Relaxed structures: Ti2Nb2CN3

Films of Ti2Nb2CN3 with (110) faces were cut to different thicknesses. Each has the bulk's composition, and bare surfaces. The in-plane lattice was held at the bulk's, and all atoms relaxed.

Ti2Nb2CN3 (P4mm), relaxed in r2SCAN+rVV10:
{"group": "P4mm", "cell": {"a": 3.079, "c": 8.647}, "sites": [["C", "1a", 0, 0, 0.2564], ["N", "1a", 0, 0, 0.745], ["N", "1b", 0.5, 0.5, 0.5058], ["N", "1b", 0.5, 0.5, 0.9922], ["Nb", "1a", 0, 0, 0.0007], ["Nb", "1b", 0.5, 0.5, 0.2536], ["Ti", "1a", 0, 0, 0.5025], ["Ti", "1b", 0.5, 0.5, 0.744]]}

The (110) surface of Ti2Nb2CN3 (P4mm), 4.3 Å film, relaxed in r2SCAN:
16
Lattice="8.66 0 0 0 4.362 0 0 0 15.1662" pbc="T T F"
C 6.433 2.181 6.294
N 0.085 0 6.399
N 2.208 2.181 6.534
Ti 2.199 0 6.628
N 4.268 0 6.55
Nb 6.488 0 6.598
Ti 4.357 2.181 6.599
Nb 8.602 2.181 6.617
Nb 8.602 0 8.549
Ti 2.199 2.181 8.538
N 2.208 0 8.632
Ti 4.357 0 8.567
N 4.268 2.181 8.616
Nb 6.488 2.181 8.569
N 0.085 2.181 8.767
C 6.433 0 8.873

The (110) surface of Ti2Nb2CN3 (P4mm), 4.3 Å film, relaxed in PBEsol:
16
Lattice="8.6007 0 0 0 4.3324 0 0 0 15.1662" pbc="T T F"
C 6.4 2.166 6.348
N 0.064 0 6.421
N 4.247 0 6.529
N 2.192 2.166 6.518
Ti 2.191 0 6.631
Nb 6.427 0 6.592
Ti 4.303 2.166 6.612
Nb 8.579 2.166 6.616
Nb 8.579 0 8.55
Ti 2.191 2.166 8.535
N 2.192 0 8.648
Ti 4.303 0 8.554
N 4.247 2.166 8.638
Nb 6.427 2.166 8.575
N 0.064 2.166 8.746
C 6.4 0 8.819

The (110) surface of Ti2Nb2CN3 (P4mm), 4.3 Å film, relaxed in r2SCAN+rVV10:
16
Lattice="8.6471 0 0 0 4.3542 0 0 0 15.1662" pbc="T T F"
C 6.424 2.177 6.292
N 0.084 0 6.404
N 2.205 2.177 6.538
Ti 2.195 0 6.625
N 4.262 0 6.551
Nb 6.477 0 6.596
Ti 4.35 2.177 6.597
Nb 8.591 2.177 6.614
Ti 2.195 2.177 8.541
N 2.205 0 8.628
Ti 4.35 0 8.569
Nb 8.591 0 8.552
N 4.262 2.177 8.615
Nb 6.477 2.177 8.571
N 0.084 2.177 8.763
C 6.424 0 8.874

The (110) surface of Ti2Nb2CN3 (P4mm), 6.5 Å film, relaxed in r2SCAN:
24
Lattice="8.66 0 0 0 4.362 0 0 0 17.3325" pbc="T T F"
C 6.447 2.181 6.302
N 0.076 0 6.376
N 4.258 0 6.506
N 2.202 2.181 6.497
Nb 6.46 0 6.607
Nb 8.613 2.181 6.641
Ti 2.218 0 6.682
Ti 4.331 2.181 6.66
Nb 0.01 0 8.666
N 2.213 0 8.666
Ti 4.306 0 8.666
C 6.436 0 8.666
N 0.078 2.181 8.666
Ti 2.199 2.181 8.666
N 4.305 2.181 8.666
Nb 6.503 2.181 8.666
Ti 2.218 0 10.651
Nb 6.46 0 10.725
Ti 4.331 2.181 10.673
Nb 8.613 2.181 10.691
N 4.258 0 10.827
N 2.202 2.181 10.836
N 0.076 0 10.956
C 6.447 2.181 11.03

The (110) surface of Ti2Nb2CN3 (P4mm), 6.5 Å film, relaxed in PBEsol:
24
Lattice="8.6007 0 0 0 4.3324 0 0 0 17.3325" pbc="T T F"
C 6.407 2.166 6.332
N 0.068 0 6.39
N 4.237 0 6.51
N 2.186 2.166 6.494
Nb 6.412 0 6.612
Ti 2.201 0 6.692
Ti 4.288 2.166 6.675
Nb 8.582 2.166 6.651
Nb 0.015 0 8.666
N 2.2 0 8.666
Ti 4.28 0 8.666
C 6.399 0 8.666
N 0.057 2.166 8.666
Ti 2.174 2.166 8.666
N 4.272 2.166 8.666
Nb 6.45 2.166 8.666
Ti 2.201 0 10.64
Nb 6.412 0 10.72
Ti 4.288 2.166 10.658
Nb 8.582 2.166 10.682
N 4.237 0 10.822
N 2.186 2.166 10.839
N 0.068 0 10.943
C 6.407 2.166 11.001

The (110) surface of Ti2Nb2CN3 (P4mm), 6.5 Å film, relaxed in r2SCAN+rVV10:
24
Lattice="8.6471 0 0 0 4.3542 0 0 0 17.3325" pbc="T T F"
C 6.438 2.177 6.304
N 0.076 0 6.38
N 4.252 0 6.507
N 2.199 2.177 6.498
Nb 6.449 0 6.607
Nb 8.604 2.177 6.641
Ti 2.214 0 6.682
Ti 4.323 2.177 6.661
Nb 0.008 0 8.666
N 2.209 0 8.666
Ti 4.3 0 8.666
C 6.426 0 8.666
N 0.078 2.177 8.666
Ti 2.195 2.177 8.666
N 4.298 2.177 8.666
Nb 6.495 2.177 8.666
Ti 2.214 0 10.65
Nb 6.449 0 10.726
Ti 4.323 2.177 10.672
Nb 8.604 2.177 10.692
N 4.252 0 10.825
N 2.199 2.177 10.834
N 0.076 0 10.953
C 6.438 2.177 11.029

The (110) surface of Ti2Nb2CN3 (P4mm), 8.7 Å film, relaxed in r2SCAN:
32
Lattice="8.66 0 0 0 4.362 0 0 0 19.4987" pbc="T T F"
N 0.08 0 6.277
C 6.429 2.181 6.295
Nb 6.502 0 6.546
N 2.207 2.181 6.548
N 4.257 0 6.566
Nb 8.619 2.181 6.579
Ti 2.172 0 6.677
Ti 4.336 2.181 6.668
Nb 0.016 0 8.519
C 6.456 0 8.611
N 2.21 0 8.665
Ti 4.315 0 8.727
N 0.058 2.181 8.69
Ti 2.184 2.181 8.717
N 4.288 2.181 8.659
Nb 6.49 2.181 8.655
N 0.058 0 10.809
Ti 2.184 0 10.782
N 4.288 0 10.84
Nb 6.49 0 10.844
N 2.21 2.181 10.833
Ti 4.315 2.181 10.771
C 6.456 2.181 10.888
Nb 0.016 2.181 10.98
Ti 4.336 0 12.831
Ti 2.172 2.181 12.822
Nb 8.619 0 12.919
N 4.257 2.181 12.933
N 2.207 0 12.95
Nb 6.502 2.181 12.952
C 6.429 0 13.204
N 0.08 2.181 13.222

The (110) surface of Ti2Nb2CN3 (P4mm), 8.7 Å film, relaxed in PBEsol:
32
Lattice="8.6007 0 0 0 4.3324 0 0 0 19.4987" pbc="T T F"
N 0.071 0 6.315
C 6.394 2.166 6.334
N 2.19 2.166 6.549
N 4.235 0 6.57
Nb 6.443 0 6.568
Nb 8.583 2.166 6.603
Ti 2.167 0 6.693
Ti 4.294 2.166 6.689
Nb 0.022 0 8.544
C 6.413 0 8.621
N 2.195 0 8.672
Ti 4.279 0 8.737
N 0.048 2.166 8.695
Ti 2.168 2.166 8.723
N 4.262 2.166 8.668
Nb 6.442 2.166 8.671
N 0.048 0 10.803
Ti 2.168 0 10.775
N 4.262 0 10.831
Nb 6.442 0 10.828
N 2.195 2.166 10.827
Ti 4.279 2.166 10.762
C 6.413 2.166 10.877
Nb 0.022 2.166 10.954
Ti 4.294 0 12.81
Ti 2.167 2.166 12.806
N 2.19 0 12.949
Nb 8.583 0 12.896
N 4.235 2.166 12.929
Nb 6.443 2.166 12.931
C 6.394 0 13.164
N 0.071 2.166 13.184

The (110) surface of Ti2Nb2CN3 (P4mm), 8.7 Å film, relaxed in r2SCAN+rVV10:
32
Lattice="8.6471 0 0 0 4.3542 0 0 0 19.4987" pbc="T T F"
N 0.081 0 6.28
C 6.419 2.177 6.295
Nb 6.492 0 6.548
N 4.251 0 6.569
N 2.204 2.177 6.55
Nb 8.608 2.177 6.583
Ti 2.17 0 6.678
Ti 4.327 2.177 6.669
Nb 0.016 0 8.523
C 6.446 0 8.614
N 2.207 0 8.666
Ti 4.309 0 8.728
N 0.058 2.177 8.694
Ti 2.18 2.177 8.719
N 4.282 2.177 8.66
Nb 6.481 2.177 8.655
N 0.058 0 10.805
Ti 2.18 0 10.78
N 4.282 0 10.839
Nb 6.481 0 10.843
N 2.207 2.177 10.832
Ti 4.309 2.177 10.77
C 6.446 2.177 10.885
Nb 0.016 2.177 10.976
Ti 4.327 0 12.83
Ti 2.17 2.177 12.82
N 2.204 0 12.949
Nb 8.608 0 12.916
N 4.251 2.177 12.93
Nb 6.492 2.177 12.95
C 6.419 0 13.204
N 0.081 2.177 13.219

The (110) surface of Ti2Nb2CN3 (P4mm), 10.8 Å film, relaxed in r2SCAN:
40
Lattice="8.66 0 0 0 4.362 0 0 0 21.665" pbc="T T F"
C 6.43 2.181 6.248
N 0.087 0 6.351
N 4.245 0 6.543
N 2.206 2.181 6.545
Nb 6.456 0 6.558
Nb 8.602 2.181 6.609
Ti 2.211 0 6.689
Ti 4.329 2.181 6.653
C 6.437 0 8.635
Nb 8.654 0 8.611
Nb 6.49 2.181 8.626
N 2.212 0 8.692
Ti 4.319 0 8.697
N 0.07 2.181 8.67
Ti 2.204 2.181 8.712
N 4.297 2.181 8.67
N 0.057 0 10.832
Ti 2.205 0 10.832
N 4.292 0 10.832
Nb 6.476 0 10.832
Nb 0.002 2.181 10.832
N 2.222 2.181 10.832
Ti 4.326 2.181 10.832
C 6.459 2.181 10.832
N 2.212 0 12.973
Ti 4.319 0 12.968
C 6.437 0 13.03
N 0.07 2.181 12.995
Ti 2.204 2.181 12.953
N 4.297 2.181 12.995
Nb 6.49 2.181 13.039
Nb 8.654 0 13.054
Ti 2.211 0 14.976
Ti 4.329 2.181 15.012
N 4.245 0 15.122
Nb 6.456 0 15.107
N 2.206 2.181 15.12
Nb 8.602 2.181 15.056
N 0.087 0 15.314
C 6.43 2.181 15.416

The (110) surface of Ti2Nb2CN3 (P4mm), 10.8 Å film, relaxed in PBEsol:
40
Lattice="8.6007 0 0 0 4.3324 0 0 0 21.665" pbc="T T F"
C 6.397 2.166 6.297
N 0.074 0 6.383
N 2.189 2.166 6.547
N 4.226 0 6.553
Nb 6.408 0 6.582
Nb 8.57 2.166 6.637
Ti 2.198 0 6.714
Ti 4.286 2.166 6.682
Nb 0.009 0 8.638
C 6.4 0 8.647
N 2.199 0 8.71
Ti 4.283 0 8.707
N 0.055 2.166 8.68
Ti 2.185 2.166 8.719
N 4.267 2.166 8.69
Nb 6.434 2.166 8.65
N 0.051 0 10.832
Ti 2.19 0 10.832
N 4.265 0 10.832
Nb 6.427 0 10.832
Nb 0.011 2.166 10.832
N 2.204 2.166 10.832
Ti 4.288 2.166 10.832
C 6.413 2.166 10.832
Ti 2.185 2.166 12.946
Nb 0.009 0 13.027
N 2.199 0 12.955
Ti 4.283 0 12.958
C 6.4 0 13.018
N 0.055 2.166 12.985
N 4.267 2.166 12.975
Nb 6.434 2.166 13.015
Ti 2.198 0 14.951
Ti 4.286 2.166 14.982
Nb 8.57 2.166 15.028
N 4.226 0 15.112
Nb 6.408 0 15.083
N 2.189 2.166 15.118
N 0.074 0 15.282
C 6.397 2.166 15.368

The (110) surface of Ti2Nb2CN3 (P4mm), 10.8 Å film, relaxed in r2SCAN+rVV10:
40
Lattice="8.6471 0 0 0 4.3542 0 0 0 21.665" pbc="T T F"
C 6.421 2.177 6.252
N 0.087 0 6.354
N 4.239 0 6.548
N 2.203 2.177 6.549
Nb 6.447 0 6.561
Nb 8.592 2.177 6.613
Ti 2.207 0 6.694
Ti 4.32 2.177 6.657
C 6.428 0 8.638
Nb 8.642 0 8.615
Nb 6.481 2.177 8.629
N 2.209 0 8.696
Ti 4.312 0 8.701
N 0.07 2.177 8.674
Ti 2.2 2.177 8.716
N 4.29 2.177 8.674
N 0.058 0 10.832
Ti 2.201 0 10.832
N 4.285 0 10.832
Nb 6.467 0 10.832
Nb 0.002 2.177 10.832
N 2.218 2.177 10.832
Ti 4.319 2.177 10.832
C 6.449 2.177 10.832
Ti 2.2 2.177 12.949
N 2.209 0 12.969
Ti 4.312 0 12.964
C 6.428 0 13.027
N 0.07 2.177 12.991
N 4.29 2.177 12.991
Nb 6.481 2.177 13.036
Nb 8.642 0 13.05
Ti 2.207 0 14.971
Ti 4.32 2.177 15.008
N 4.239 0 15.117
Nb 6.447 0 15.104
N 2.203 2.177 15.116
Nb 8.592 2.177 15.052
N 0.087 0 15.311
C 6.421 2.177 15.412
